Relaxed structures: IrRh3

In IrRh3, every Ir atom was replaced by Zn, Pd or Au. Each began in the structure of IrRh3, and the atoms and the lattice relaxed within its symmetry.

IrRh3 (P-6m2), relaxed in r2SCAN (our DFT code):
{"group": "P-6m2", "cell": {"a": 2.709, "c": 8.74}, "sites": [["Ir", "1b", 0, 0, 0.5], ["Rh", "1a", 0, 0, 0], ["Rh", "2h", "1/3", "2/3", 0.25]]}

IrRh3 (P-6m2), relaxed in PBEsol (our DFT code):
{"group": "P-6m2", "cell": {"a": 2.696, "c": 8.702}, "sites": [["Ir", "1b", 0, 0, 0.5], ["Rh", "1a", 0, 0, 0], ["Rh", "2h", "1/3", "2/3", 0.2498]]}

IrRh3 (P-6m2), relaxed in AM05 (VASP):
{"group": "P-6m2", "cell": {"a": 2.69, "c": 8.686}, "sites": [["Ir", "1b", 0, 0, 0.5], ["Rh", "1a", 0, 0, 0], ["Rh", "2h", "1/3", "2/3", 0.2497]]}

ZnRh3 (P-6m2), relaxed in r2SCAN (our DFT code):
{"group": "P-6m2", "cell": {"a": 2.714, "c": 8.56}, "sites": [["Rh", "1a", 0, 0, 0], ["Rh", "2h", "1/3", "2/3", 0.2545], ["Zn", "1b", 0, 0, 0.5]]}

ZnRh3 (P-6m2), relaxed in PBEsol (our DFT code):
{"group": "P-6m2", "cell": {"a": 2.699, "c": 8.53}, "sites": [["Rh", "1a", 0, 0, 0], ["Rh", "2h", "1/3", "2/3", 0.2536], ["Zn", "1b", 0, 0, 0.5]]}

ZnRh3 (P-6m2), relaxed in AM05 (VASP):
{"group": "P-6m2", "cell": {"a": 2.694, "c": 8.529}, "sites": [["Rh", "1a", 0, 0, 0], ["Rh", "2h", "1/3", "2/3", 0.253], ["Zn", "1b", 0, 0, 0.5]]}

PdRh3 (P-6m2), relaxed in r2SCAN (our DFT code):
{"group": "P-6m2", "cell": {"a": 2.712, "c": 8.829}, "sites": [["Pd", "1b", 0, 0, 0.5], ["Rh", "1a", 0, 0, 0], ["Rh", "2h", "1/3", "2/3", 0.2436]]}

PdRh3 (P-6m2), relaxed in PBEsol (our DFT code):
{"group": "P-6m2", "cell": {"a": 2.696, "c": 8.776}, "sites": [["Pd", "1b", 0, 0, 0.5], ["Rh", "1a", 0, 0, 0], ["Rh", "2h", "1/3", "2/3", 0.2442]]}

PdRh3 (P-6m2), relaxed in AM05 (VASP):
{"group": "P-6m2", "cell": {"a": 2.69, "c": 8.759}, "sites": [["Pd", "1b", 0, 0, 0.5], ["Rh", "1a", 0, 0, 0], ["Rh", "2h", "1/3", "2/3", 0.2441]]}

AuRh3 (P-6m2), relaxed in PBEsol (our DFT code):
{"group": "P-6m2", "cell": {"a": 2.731, "c": 8.959}, "sites": [["Au", "1b", 0, 0, 0.5], ["Rh", "1a", 0, 0, 0], ["Rh", "2h", "1/3", "2/3", 0.2358]]}

AuRh3 (P-6m2), relaxed in AM05 (VASP):
{"group": "P-6m2", "cell": {"a": 2.723, "c": 8.948}, "sites": [["Au", "1b", 0, 0, 0.5], ["Rh", "1a", 0, 0, 0], ["Rh", "2h", "1/3", "2/3", 0.2359]]}

AuRh3 (P-6m2), held on the lattice of IrRh3, relaxed in r2SCAN (our DFT code):
{"group": "P-6m2", "cell": {"a": 2.709, "c": 8.74}, "sites": [["Au", "1b", 0, 0, 0.5], ["Rh", "1a", 0, 0, 0], ["Rh", "2h", "1/3", "2/3", 0.2371]]}

AuRh3 (P-6m2), held on the lattice of IrRh3, relaxed in PBEsol (our DFT code):
{"group": "P-6m2", "cell": {"a": 2.696, "c": 8.702}, "sites": [["Au", "1b", 0, 0, 0.5], ["Rh", "1a", 0, 0, 0], ["Rh", "2h", "1/3", "2/3", 0.2377]]}

AuRh3 (P-6m2), held on the lattice of IrRh3, relaxed in AM05 (VASP):
{"group": "P-6m2", "cell": {"a": 2.69, "c": 8.686}, "sites": [["Au", "1b", 0, 0, 0.5], ["Rh", "1a", 0, 0, 0], ["Rh", "2h", "1/3", "2/3", 0.2378]]}
